Relaxed structures: ScN

One point defect at a time was put into ScN: Sc vacancy; N interstitial. The perfect cell has 32 atoms. Its lattice was held, and the atoms relaxed.

A neutral Sc vacancy in ScN (Fm-3m), 32-atom cell, relaxed in PBE (VASP):
{"group": "Im-3m", "cell": {"a": 9.036}, "sites": [["N", "8c", 0.25, 0.25, 0.25], ["N", "12d", 0, 0.25, 0.5], ["N", "12e", 0, 0, 0.2641], ["Sc", "6b", 0, 0, 0.5], ["Sc", "24h", 0, 0.2467, 0.2467]]}

A neutral N interstitial in ScN (Fm-3m), 32-atom cell, relaxed in PBE (VASP):
{"group": "I4/mmm", "cell": {"a": 9.036, "c": 9.036}, "sites": [["N", "2a", 0, 0, 0], ["N", "4c", 0, 0.5, 0], ["N", "4e", 0, 0, 0.4312], ["N", "8h", 0.2462, 0.2462, 0.5], ["N", "16n", 0, 0.2542, 0.2435], ["Sc", "4d", 0, 0.5, 0.25], ["Sc", "4e", 0, 0, 0.2224], ["Sc", "8f", 0.25, 0.25, 0.25], ["Sc", "8i", 0, 0.2557, 0], ["Sc", "8j", 0, 0.2511, 0.5]]}
